Relaxed structures: InGa2N3

Hydrostatic pressure was applied to InGa2N3. The atoms and the lattice relaxed at each pressure.

InGa2N3 (Imm2), relaxed in TM (VASP):
{"group": "Imm2", "cell": {"a": 3.285, "b": 9.909, "c": 4.686}, "sites": [["Ga", "4d", 0, 0.3306, 0.9999], ["In", "2a", 0, 0, 0.9968], ["N", "2b", 0, 0.5, 0.7903], ["N", "4d", 0, 0.1792, 0.7315]]}

InGa2N3 (Imm2), at 2.5 GPa, relaxed in PBEsol (Quantum ESPRESSO):
{"group": "Imm2", "cell": {"a": 3.261, "b": 9.834, "c": 4.647}, "sites": [["Ga", "4d", 0, 0.3306, 0.9993], ["In", "2a", 0, 0, 0.9977], ["N", "2b", 0, 0.5, 0.7884], ["N", "4d", 0, 0.1783, 0.7326]]}

InGa2N3 (Imm2), at 2.5 GPa, relaxed in r2SCAN (VASP):
{"group": "Imm2", "cell": {"a": 3.27, "b": 9.863, "c": 4.661}, "sites": [["Ga", "4d", 0, 0.3305, 0.0008], ["In", "2a", 0, 0, 0.0022], ["N", "2b", 0, 0.5, 0.2103], ["N", "4d", 0, 0.1788, 0.2679]]}

InGa2N3 (Imm2), at 2.5 GPa, relaxed in TM (VASP):
{"group": "Imm2", "cell": {"a": 3.265, "b": 9.862, "c": 4.669}, "sites": [["Ga", "4d", 0, 0.3309, 0.9997], ["In", "2a", 0, 0, 0.9965], ["N", "2b", 0, 0.5, 0.7906], ["N", "4d", 0, 0.1794, 0.7318]]}

InGa2N3 (Imm2), at 5 GPa, relaxed in PBEsol (Quantum ESPRESSO):
{"group": "Imm2", "cell": {"a": 3.246, "b": 9.791, "c": 4.626}, "sites": [["Ga", "4d", 0, 0.3306, 0.9994], ["In", "2a", 0, 0, 0.9974], ["N", "2b", 0, 0.5, 0.7886], ["N", "4d", 0, 0.1784, 0.7325]]}

InGa2N3 (Imm2), at 5 GPa, relaxed in r2SCAN (VASP):
{"group": "Imm2", "cell": {"a": 3.255, "b": 9.822, "c": 4.641}, "sites": [["Ga", "4d", 0, 0.3305, 0.9993], ["In", "2a", 0, 0, 0.9975], ["N", "2b", 0, 0.5, 0.7899], ["N", "4d", 0, 0.1788, 0.732]]}

InGa2N3 (Imm2), at 5 GPa, relaxed in TM (VASP):
{"group": "Imm2", "cell": {"a": 3.249, "b": 9.817, "c": 4.651}, "sites": [["Ga", "4d", 0, 0.331, 0.9999], ["In", "2a", 0, 0, 0.996], ["N", "2b", 0, 0.5, 0.7906], ["N", "4d", 0, 0.1794, 0.7318]]}

InGa2N3 (Imm2), at 7.5 GPa, relaxed in PBEsol (Quantum ESPRESSO):
{"group": "Imm2", "cell": {"a": 3.231, "b": 9.751, "c": 4.607}, "sites": [["Ga", "4d", 0, 0.3305, 0.9995], ["In", "2a", 0, 0, 0.9971], ["N", "2b", 0, 0.5, 0.7889], ["N", "4d", 0, 0.1785, 0.7325]]}

InGa2N3 (Imm2), at 7.5 GPa, relaxed in LDA (VASP):
{"group": "Imm2", "cell": {"a": 3.207, "b": 9.683, "c": 4.576}, "sites": [["Ga", "4d", 0, 0.3305, 0.9996], ["In", "2a", 0, 0, 0.9968], ["N", "2b", 0, 0.5, 0.7902], ["N", "4d", 0, 0.1789, 0.7319]]}

InGa2N3 (Imm2), at 7.5 GPa, relaxed in r2SCAN (VASP):
{"group": "Imm2", "cell": {"a": 3.242, "b": 9.783, "c": 4.621}, "sites": [["Ga", "4d", 0, 0.3305, 0.9994], ["In", "2a", 0, 0, 0.9972], ["N", "2b", 0, 0.5, 0.7901], ["N", "4d", 0, 0.1789, 0.7319]]}

InGa2N3 (Imm2), at 7.5 GPa, relaxed in TM (VASP):
{"group": "Imm2", "cell": {"a": 3.232, "b": 9.788, "c": 4.629}, "sites": [["Ga", "4d", 0, 0.3308, 0.9993], ["In", "2a", 0, 0, 0.9959], ["N", "2b", 0, 0.5, 0.7915], ["N", "4d", 0, 0.1794, 0.732]]}
